Relaxed structures from a DFT study of Be on C's site in C (Fd-3m)

They can include metastable forms, forms that only their symmetry keeps from distorting, and reference structures, such as a clean host or a free molecule. Many lattices were held, and may come from another functional.

A supercell with the defect (1 Be and 63 C atoms, charge -2), relaxed in r2SCAN:
64
Lattice="0 0 7.1222 0 -7.1222 0 7.1222 0 0" pbc="T T T"
Be 0.445 -6.677 0.445
C 4.006 -6.677 0.445
C 2.231 -4.891 0.425
C 0.445 -3.116 0.445
C 4.006 -3.116 0.445
C 5.781 -1.341 0.425
C 5.781 -4.891 0.465
C 2.231 -1.341 0.465
C 3.111 -5.79 1.333
C 1.333 -4.011 1.333
C 4.887 -3.997 1.329
C 3.125 -2.235 1.329
C 6.68 -2.221 1.333
C 4.901 -0.442 1.333
C 6.621 -5.731 1.391
C 1.391 -0.501 1.391
C 2.231 -6.697 2.231
C 5.781 -6.657 2.231
C 0.425 -4.891 2.231
C 4.003 -4.899 2.224
C 2.224 -3.119 2.224
C 5.789 -3.113 2.224
C 0.465 -1.341 2.231
C 4.009 -1.333 2.224
C 1.333 -5.79 3.111
C 4.887 -5.794 3.125
C 3.113 -4.009 3.113
C 6.684 -3.997 3.125
C 1.328 -2.235 3.125
C 4.899 -2.223 3.113
C 3.125 -0.438 3.125
C 6.68 -0.442 3.111
C 0.445 -6.677 4.006
C 4.006 -6.677 4.006
C 2.224 -4.899 4.003
C 5.789 -4.899 4.009
C 0.445 -3.116 4.006
C 4.006 -3.116 4.006
C 2.224 -1.333 4.009
C 5.789 -1.333 4.003
C 3.125 -5.794 4.887
C 6.68 -5.79 4.901
C 1.328 -3.997 4.887
C 4.899 -4.009 4.899
C 3.113 -2.223 4.899
C 6.684 -2.235 4.887
C 1.332 -0.442 4.901
C 4.887 -0.438 4.887
C 2.231 -6.657 5.781
C 5.781 -6.697 5.781
C 0.465 -4.891 5.781
C 4.009 -4.899 5.789
C 2.224 -3.113 5.789
C 5.789 -3.119 5.789
C 0.425 -1.341 5.781
C 4.003 -1.333 5.789
C 1.391 -5.731 6.621
C 6.621 -0.501 6.621
C 4.901 -5.79 6.68
C 3.125 -3.997 6.684
C 6.68 -4.011 6.68
C 1.332 -2.221 6.68
C 4.887 -2.235 6.684
C 3.111 -0.442 6.68

A supercell with the defect (1 Be and 215 C atoms, charge -2), relaxed in r2SCAN:
216
Lattice="0 0 10.6834 0 -10.6834 0 10.6834 0 0" pbc="T T T"
Be 0.446 -10.239 0.444
C 4.003 -10.238 0.445
C 7.571 -10.238 0.445
C 5.787 -8.458 0.445
C 2.234 -8.45 0.425
C 0.445 -6.681 0.445
C 4.014 -6.67 0.442
C 7.56 -6.67 0.448
C 2.225 -4.897 0.445
C 5.787 -4.897 0.445
C 9.348 -4.897 0.445
C 0.445 -3.113 0.445
C 4.013 -3.123 0.448
C 7.56 -3.123 0.442
C 5.787 -1.335 0.445
C 9.34 -1.343 0.425
C 9.341 -8.451 0.465
C 2.233 -1.343 0.465
C 3.111 -9.351 1.333
C 6.677 -9.348 1.336
C 1.333 -7.572 1.333
C 4.897 -7.567 1.335
C 8.445 -7.554 1.331
C 3.117 -5.787 1.335
C 6.674 -5.783 1.335
C 10.238 -5.787 1.336
C 1.335 -4.006 1.336
C 4.9 -4.01 1.335
C 8.457 -4.006 1.335
C 3.129 -2.239 1.331
C 6.677 -2.226 1.335
C 10.241 -2.221 1.333
C 4.896 -0.445 1.336
C 8.463 -0.442 1.333
C 10.18 -9.289 1.394
C 1.394 -0.504 1.395
C 2.234 -10.258 2.234
C 5.787 -10.238 2.225
C 9.341 -10.219 2.233
C 0.425 -8.451 2.233
C 4.003 -8.461 2.222
C 7.564 -8.456 2.228
C 2.223 -6.68 2.222
C 5.786 -6.677 2.226
C 9.346 -6.674 2.228
C 0.445 -4.897 2.225
C 4.007 -4.898 2.226
C 7.567 -4.896 2.226
C 2.228 -3.12 2.228
C 5.788 -3.117 2.226
C 9.351 -3.113 2.222
C 0.465 -1.343 2.234
C 4.01 -1.338 2.228
C 7.571 -1.332 2.222
C 1.333 -9.351 3.111
C 8.445 -9.352 3.129
C 4.897 -9.348 3.117
C 3.114 -7.57 3.114
C 6.675 -7.567 3.116
C 10.243 -7.554 3.129
C 1.335 -5.787 3.117
C 4.896 -5.788 3.116
C 8.457 -5.785 3.116
C 3.116 -4.008 3.117
C 6.678 -4.005 3.116
C 10.238 -4.006 3.117
C 1.331 -2.239 3.129
C 4.898 -2.226 3.117
C 8.46 -2.223 3.114
C 3.129 -0.441 3.129
C 6.677 -0.445 3.117
C 10.241 -0.442 3.111
C 0.445 -10.238 4.003
C 4.014 -10.241 4.013
C 7.56 -10.235 4.013
C 2.223 -8.461 4.003
C 5.786 -8.457 4.006
C 9.346 -8.456 4.01
C 0.442 -6.67 4.013
C 4.005 -6.679 4.005
C 7.567 -6.677 4.006
C 2.226 -4.898 4.007
C 5.787 -4.897 4.006
C 9.348 -4.896 4.006
C 0.448 -3.123 4.013
C 4.007 -3.116 4.007
C 7.569 -3.115 4.005
C 2.228 -1.338 4.01
C 5.788 -1.336 4.007
C 9.351 -1.332 4.003
C 3.117 -9.348 4.897
C 6.674 -9.349 4.9
C 10.238 -9.348 4.896
C 1.335 -7.567 4.897
C 4.896 -7.568 4.896
C 8.457 -7.567 4.898
C 3.116 -5.788 4.896
C 6.677 -5.787 4.897
C 10.239 -5.783 4.9
C 1.334 -4.01 4.9
C 4.896 -4.006 4.897
C 8.458 -4.005 4.896
C 3.116 -2.226 4.899
C 6.678 -2.225 4.896
C 10.238 -2.226 4.897
C 1.335 -0.445 4.896
C 4.9 -0.444 4.9
C 8.457 -0.445 4.897
C 2.225 -10.238 5.787
C 5.787 -10.238 5.787
C 9.348 -10.238 5.787
C 0.445 -8.458 5.787
C 4.007 -8.457 5.786
C 7.567 -8.457 5.788
C 2.226 -6.677 5.786
C 5.787 -6.677 5.787
C 9.348 -6.677 5.788
C 0.445 -4.897 5.787
C 4.006 -4.897 5.787
C 7.568 -4.897 5.787
C 2.226 -3.116 5.788
C 5.787 -3.116 5.787
C 9.348 -3.117 5.786
C 0.445 -1.335 5.787
C 4.007 -1.336 5.788
C 7.567 -1.336 5.786
C 1.335 -9.348 6.678
C 4.9 -9.349 6.674
C 8.457 -9.348 6.677
C 3.116 -7.567 6.675
C 6.678 -7.568 6.678
C 10.238 -7.567 6.677
C 1.334 -5.783 6.674
C 4.896 -5.787 6.677
C 8.458 -5.788 6.678
C 3.116 -4.005 6.678
C 6.677 -4.006 6.677
C 10.239 -4.01 6.674
C 1.335 -2.226 6.677
C 4.895 -2.225 6.678
C 8.457 -2.226 6.675
C 3.116 -0.445 6.677
C 6.673 -0.444 6.674
C 10.238 -0.445 6.678
C 0.445 -10.238 7.571
C 4.013 -10.235 7.56
C 7.56 -10.241 7.56
C 2.228 -8.455 7.564
C 5.788 -8.457 7.567
C 9.351 -8.461 7.57
C 0.448 -6.67 7.56
C 4.007 -6.677 7.567
C 7.569 -6.679 7.569
C 2.226 -4.895 7.567
C 5.787 -4.897 7.567
C 9.348 -4.898 7.567
C 0.442 -3.123 7.56
C 4.005 -3.114 7.569
C 7.567 -3.116 7.567
C 2.222 -1.332 7.571
C 5.786 -1.336 7.567
C 9.346 -1.338 7.564
C 3.129 -9.352 8.445
C 1.331 -7.554 8.444
C 10.242 -2.239 8.445
C 8.444 -0.441 8.444
C 10.241 -9.351 8.463
C 6.677 -9.348 8.457
C 4.898 -7.567 8.457
C 8.46 -7.57 8.46
C 3.116 -5.785 8.457
C 6.678 -5.788 8.458
C 10.238 -5.787 8.457
C 1.335 -4.006 8.457
C 4.895 -4.005 8.458
C 8.457 -4.008 8.457
C 3.113 -2.223 8.46
C 6.675 -2.226 8.457
C 1.332 -0.442 8.463
C 4.896 -0.445 8.457
C 9.34 -10.258 9.34
C 2.233 -10.218 9.341
C 5.787 -10.238 9.348
C 4.01 -8.455 9.346
C 0.465 -8.45 9.34
C 2.228 -6.673 9.346
C 5.788 -6.677 9.347
C 0.445 -4.897 9.348
C 4.007 -4.895 9.348
C 7.567 -4.898 9.347
C 5.786 -3.116 9.348
C 9.346 -3.12 9.346
C 0.425 -1.343 9.341
C 7.564 -1.338 9.346
C 7.571 -8.461 9.351
C 9.351 -6.68 9.351
C 2.222 -3.113 9.351
C 4.003 -1.332 9.351
C 8.463 -9.351 10.241
C 1.394 -9.288 10.18
C 4.896 -9.348 10.238
C 3.129 -7.554 10.243
C 6.677 -7.567 10.239
C 10.241 -7.572 10.241
C 1.335 -5.787 10.238
C 4.9 -5.783 10.239
C 8.457 -5.787 10.239
C 3.116 -4.006 10.239
C 6.673 -4.01 10.239
C 10.238 -4.006 10.238
C 1.332 -2.22 10.241
C 4.896 -2.226 10.239
C 8.444 -2.239 10.243
C 10.178 -0.504 10.18
C 3.111 -0.442 10.241
C 6.677 -0.445 10.238

A supercell with the defect (1 Be and 63 C atoms, charge -2), relaxed in HSE06 with r2SCAN's correction to the forces for the k-mesh:
64
Lattice="0 0 7.0868 0 -7.0868 0 7.0868 0 0" pbc="T T T"
Be 0.443 -6.644 0.443
C 3.987 -6.645 0.442
C 2.222 -4.866 0.424
C 0.444 -3.101 0.442
C 3.987 -3.101 0.442
C 5.752 -1.336 0.424
C 5.752 -4.866 0.46
C 2.222 -1.336 0.46
C 3.095 -5.76 1.327
C 1.325 -3.99 1.327
C 4.862 -3.976 1.323
C 3.109 -2.223 1.323
C 6.646 -2.209 1.327
C 4.876 -0.44 1.327
C 6.585 -5.699 1.387
C 1.385 -0.499 1.387
C 2.222 -6.663 2.22
C 5.752 -6.627 2.221
C 0.426 -4.866 2.221
C 3.984 -4.875 2.212
C 2.213 -3.104 2.212
C 5.761 -3.098 2.212
C 0.462 -1.336 2.22
C 3.99 -1.328 2.212
C 1.325 -5.76 3.096
C 4.862 -5.764 3.111
C 3.097 -3.988 3.099
C 6.649 -3.976 3.111
C 1.321 -2.223 3.11
C 4.874 -2.211 3.099
C 3.109 -0.436 3.11
C 6.646 -0.44 3.096
C 0.444 -6.645 3.985
C 3.987 -6.645 3.986
C 2.213 -4.875 3.983
C 5.761 -4.875 3.988
C 0.444 -3.101 3.986
C 3.987 -3.101 3.985
C 2.214 -1.328 3.988
C 5.761 -1.328 3.983
C 3.109 -5.764 4.864
C 6.646 -5.76 4.878
C 1.321 -3.976 4.864
C 4.874 -3.988 4.876
C 3.097 -2.211 4.875
C 6.649 -2.223 4.864
C 1.325 -0.44 4.878
C 4.862 -0.436 4.864
C 5.752 -6.663 5.75
C 2.222 -6.627 5.75
C 0.462 -4.866 5.75
C 3.99 -4.875 5.759
C 2.214 -3.099 5.759
C 5.761 -3.104 5.759
C 0.426 -1.336 5.75
C 3.984 -1.328 5.759
C 4.876 -5.76 6.647
C 1.385 -5.7 6.587
C 6.646 -3.99 6.647
C 1.325 -2.209 6.647
C 6.586 -0.499 6.587
C 3.095 -0.44 6.647
C 3.109 -3.976 6.651
C 4.862 -2.223 6.651

A supercell with the defect (1 Be and 63 C atoms, charge -2), relaxed in PBEsol with r2SCAN's correction to the forces for the k-mesh:
64
Lattice="0 0 7.1099 0 -7.1099 0 7.1099 0 0" pbc="T T T"
Be 0.445 -6.666 0.444
C 4 -6.666 0.443
C 2.229 -4.883 0.425
C 0.445 -3.111 0.443
C 4 -3.111 0.444
C 5.771 -1.34 0.425
C 5.772 -4.883 0.462
C 2.229 -1.34 0.462
C 3.105 -5.778 1.331
C 1.33 -4.003 1.331
C 4.878 -3.989 1.327
C 3.119 -2.23 1.327
C 6.667 -2.216 1.331
C 4.892 -0.441 1.331
C 6.607 -5.718 1.392
C 1.39 -0.502 1.392
C 2.229 -6.685 2.227
C 5.772 -6.648 2.227
C 0.427 -4.883 2.227
C 3.997 -4.891 2.219
C 2.221 -3.114 2.219
C 5.78 -3.108 2.219
C 0.464 -1.34 2.227
C 4.003 -1.332 2.219
C 1.33 -5.779 3.107
C 4.878 -5.782 3.121
C 3.107 -4.001 3.109
C 6.671 -3.989 3.121
C 1.326 -2.23 3.121
C 4.89 -2.219 3.109
C 3.119 -0.437 3.121
C 6.667 -0.441 3.107
C 0.445 -6.666 3.998
C 4 -6.666 3.998
C 2.221 -4.891 3.995
C 5.78 -4.891 4.002
C 0.445 -3.111 3.998
C 4 -3.111 3.998
C 2.221 -1.332 4.001
C 5.78 -1.332 3.995
C 3.119 -5.782 4.88
C 6.667 -5.779 4.894
C 1.326 -3.989 4.88
C 4.89 -4.001 4.891
C 3.107 -2.219 4.891
C 6.671 -2.23 4.88
C 1.33 -0.441 4.894
C 4.878 -0.437 4.88
C 5.771 -6.685 5.77
C 2.229 -6.648 5.77
C 0.464 -4.883 5.77
C 4.003 -4.891 5.778
C 2.221 -3.108 5.778
C 5.78 -3.114 5.778
C 0.427 -1.34 5.77
C 3.997 -1.332 5.778
C 1.39 -5.718 6.608
C 6.607 -0.502 6.608
C 4.892 -5.779 6.669
C 3.119 -3.989 6.673
C 6.667 -4.003 6.669
C 1.33 -2.216 6.669
C 4.878 -2.23 6.673
C 3.105 -0.441 6.669
